Crystal record: MoRuCo4 (F-43m)

This crystal was modelled from NbRuCo4 (F-43m) by replacing Nb by Mo.

PBEsol: plane-wave DFT (Quantum ESPRESSO), gave the structure
PET-OMat-S: machine-learned potential, relaxed for itself
r2SCAN: meta-GGA DFT (VASP), relaxed for itself

Computing times, on virtual CPUs of a shared Intel Xeon server
Method | k-points | One run
PBEsol (Quantum ESPRESSO) | 10×10×10 | 3.1 min on 8 CPUs
r2SCAN (VASP) | 10×10×10 | not given
rMS-RPBEl (VASP) | 10×10×10 | not given
PET-OMat-S | n/a | under 1 s on 1 CPU
PBEsol+DMFT (w2dynamics) | 16×16×16 | not given
One run is the wall time to compute the 6-atom cell from scratch, at fixed geometry with those k-points, plus any analysis of its bands, orbitals and charges, which differs between methods. DMFT's k-points and times are for primitive cells, which can have fewer atoms, and one run covers its bands and all the iterations of its loop.

Bulk MoRuCo4 was computed with parallel spins. At its relaxed geometry under PBEsol, one antiparallel start ends about 25 meV per magnetic atom higher, and no other order was tried.

The crystal is cubic (F-43m). Its primitive cell in JSON:
{"lattice_angstrom": [[-4.6144, 0.0, 0.0], [-2.3072, -3.9962, 0.0], [-2.3072, -1.3321, 3.7677]], "species": ["Co", "Co", "Co", "Co", "Mo", "Ru"], "fractional": [[0.3751, 0.8746, 0.3751], [0.3751, 0.3751, 0.8746], [0.3751, 0.3751, 0.3751], [0.8746, 0.3751, 0.3751], [0.0, 0.0, 0.0], [0.75, 0.75, 0.75]]}

Property | Method and value
Formation energy (eV/atom) | PBEsol gives 0.049, PET-OMat-S gives 0.062
Spin moment per atom (μB) | PBEsol gives 0.92, r2SCAN gives 1.27
Volume per atom (Å³) | PBEsol gives 11.58, PET-OMat-S gives 11.98
Bulk modulus (GPa) | PET-OMat-S gives 150

It has no band gap in PBEsol, and the states at the Fermi level are mainly Co d. In VASP, PBEsol converged to another spin state. LDA in the program VASP disagrees on the spin moment per atom, giving 0.33 μB. All-electron LDA (VWN) in the program FLEUR disagrees on the spin moment per atom, giving 0.49 μB. Dynamical mean-field theory (PBEsol+DMFT in w2dynamics; U = 7.3 eV and J = 0.88 eV on Co d; U = 3.2 eV and J = 0.53 eV on Mo d; U = 4.7 eV and J = 0.62 eV on Ru d) describes the paramagnet at 600 K. Such results depend on U and J. The paramagnet is a Fermi liquid. It has a mass enhancement of 1.6 and no large unscreened d moment.

At 0 K, PET-OMat-S finds no imaginary vibration in a supercell of 48 atoms. In PBEsol it is unstable against its elements.